Relaxed structures: MnFe

A uniaxial stress strained MnFe along [001]. Positive strain is tensile. The atoms and the rest of the lattice relaxed, so that the only stress is the imposed one.

MnFe (P4/mmm), +0.8% uniaxial strain along [001], relaxed in PBEsol (VASP) (doubtful):
{"group": "P4/mmm", "cell": {"a": 2.416, "c": 3.461}, "sites": [["Fe", "1d", 0.5, 0.5, 0.5], ["Mn", "1a", 0, 0, 0]]}

MnFe (P4/mmm), +1.6% uniaxial strain along [001], relaxed in PBEsol (VASP) (doubtful):
{"group": "P4/mmm", "cell": {"a": 2.41, "c": 3.489}, "sites": [["Fe", "1d", 0.5, 0.5, 0.5], ["Mn", "1a", 0, 0, 0]]}

MnFe (P4/mmm), +2.4% uniaxial strain along [001], relaxed in PBEsol (VASP) (doubtful):
{"group": "P4/mmm", "cell": {"a": 2.403, "c": 3.516}, "sites": [["Fe", "1d", 0.5, 0.5, 0.5], ["Mn", "1a", 0, 0, 0]]}

MnFe (P4/mmm), +2.4% uniaxial strain along [001], other dimensions held, relaxed in PBEsol (VASP) (doubtful):
{"group": "P4/mmm", "cell": {"a": 2.423, "c": 3.516}, "sites": [["Fe", "1d", 0.5, 0.5, 0.5], ["Mn", "1a", 0, 0, 0]]}
